Relaxed structures: In2Al3As5

In In2Al3As5, every In atom was replaced by Ga or Sb. Each began in the structure of In2Al3As5, and the atoms and the lattice relaxed within its symmetry.

In2Al3As5 (R3m), relaxed in PBE (CP2K):
{"group": "R3m", "cell": {"a": 4.188, "c": 51.486}, "sites": [["Al", "3a", 0, 0, 0.2], ["Al", "3a", 0, 0, 0.5969], ["Al", "3a", 0, 0, 0.8031], ["As", "3a", 0, 0, 0.0497], ["As", "3a", 0, 0, 0.2485], ["As", "3a", 0, 0, 0.4548], ["As", "3a", 0, 0, 0.6449], ["As", "3a", 0, 0, 0.8515], ["In", "3a", 0, 0, 0.4027], ["In", "3a", 0, 0, 0.9979]]}

Ga2Al3As5 (R3m), relaxed in PBE (CP2K):
{"group": "R3m", "cell": {"a": 4.069, "c": 49.818}, "sites": [["Al", "3a", 0, 0, 0.2], ["Al", "3a", 0, 0, 0.5998], ["Al", "3a", 0, 0, 0.8], ["As", "3a", 0, 0, 0.05], ["As", "3a", 0, 0, 0.2499], ["As", "3a", 0, 0, 0.4503], ["As", "3a", 0, 0, 0.6497], ["As", "3a", 0, 0, 0.85], ["Ga", "3a", 0, 0, 0.0001], ["Ga", "3a", 0, 0, 0.4001]]}

Sb2Al3As5 (R3m), unstable to distortion according to a learned potential, relaxed in PBE (CP2K):
{"group": "R3m", "cell": {"a": 4.06, "c": 57.859}, "sites": [["Al", "3a", 0, 0, 0.1903], ["Al", "3a", 0, 0, 0.4089], ["Al", "3a", 0, 0, 0.7996], ["As", "3a", 0, 0, 0.1467], ["As", "3a", 0, 0, 0.3648], ["As", "3a", 0, 0, 0.5374], ["As", "3a", 0, 0, 0.7559], ["As", "3a", 0, 0, 0.9492], ["Sb", "3a", 0, 0, 0.0067], ["Sb", "3a", 0, 0, 0.5905]]}

Ga2Al3As5 (R3m), held on the lattice of In2Al3As5, relaxed in LDA (VASP):
{"group": "R3m", "cell": {"a": 4.101, "c": 50.294}, "sites": [["Al", "3a", 0, 0, 0.2], ["Al", "3a", 0, 0, 0.6001], ["Al", "3a", 0, 0, 0.7998], ["As", "3a", 0, 0, 0.05], ["As", "3a", 0, 0, 0.2501], ["As", "3a", 0, 0, 0.4498], ["As", "3a", 0, 0, 0.6502], ["As", "3a", 0, 0, 0.8499], ["Ga", "3a", 0, 0, 0.0002], ["Ga", "3a", 0, 0, 0.3999]]}

Ga2Al3As5 (R3m), held on the lattice of In2Al3As5, relaxed in PBE (CP2K):
{"group": "R3m", "cell": {"a": 4.189, "c": 51.471}, "sites": [["Al", "3a", 0, 0, 0.1999], ["Al", "3a", 0, 0, 0.4003], ["Al", "3a", 0, 0, 0.8002], ["As", "3a", 0, 0, 0.1501], ["As", "3a", 0, 0, 0.3504], ["As", "3a", 0, 0, 0.5495], ["As", "3a", 0, 0, 0.7503], ["As", "3a", 0, 0, 0.9499], ["Ga", "3a", 0, 0, 0.5996], ["Ga", "3a", 0, 0, 0.9999]]}
